Crystal record: LiCu3O2 (Pn-3m)

LiCu3O2 was built from Li2O (Fm-3m) by replacing 75% of the Li by Na in an ordered pattern, then replacing Na by Cu.

We optimised the atoms and lattice with plane-wave r2SCAN in VASP, keeping the symmetry. For comparison we relaxed it with PBEsol (VASP) and the machine-learned potential MACE-MPA-0.

Computing times, on virtual CPUs of a shared Intel Xeon server
Method | k-points | One run
r2SCAN (VASP) | 6×6×6 | 3.9 min on 2 CPUs
PBEsol (VASP) | 6×6×6 | 90 s on 1 CPU
r2SCAN+rVV10 (VASP) | 6×6×6 | 8.7 min on 1 CPU
HSE06 (VASP) | 3×3×3 | 6.2 min on 2 CPUs
MACE-MPA-0 | n/a | under 1 s on 1 CPU
One run is the wall time to compute the 12-atom cell from scratch, at fixed geometry with those k-points, plus any analysis of its bands, orbitals and charges, which differs between methods.

A machine-learned potential finds that this structure, once disturbed, distorts and gains at least 359 meV per atom. The density of states is a broadened average over interpolated bands, and can be 20% or more from the value at the Fermi level itself.

The crystal is cubic (Pn-3m). Its primitive cell in fractional coordinates:
a, b, c = 5.015, 5.015, 5.015 Å; α, β, γ = 90°, 90°, 90°
Cu 0.25 0.75 0.25
Cu 0.25 0.25 0.75
Cu 0.75 0.75 0.75
Cu 0.75 0.25 0.75
Cu 0.75 0.75 0.25
Cu 0.25 0.25 0.25
Li 0.75 0.25 0.25
Li 0.25 0.75 0.75
O 0 0 0
O 0 0.5 0.5
O 0.5 0 0.5
O 0.5 0.5 0

Property | r2SCAN | PBEsol | MACE-MPA-0
Formation energy (eV/atom) | −0.455 | −0.375 | −0.461
Volume per atom (Å³) | 10.51 | 10.39 | 10.96
Density of states within 0.4 eV of E_F (states/eV per atom) | 0.72 | 0.77 | n/a

It has no band gap in r2SCAN, and the states at the Fermi level are mainly Cu d and O p.

At 0 K, MACE-MPA-0 finds it unstable, with imaginary vibration at the zone centre (down to 157i cm⁻¹).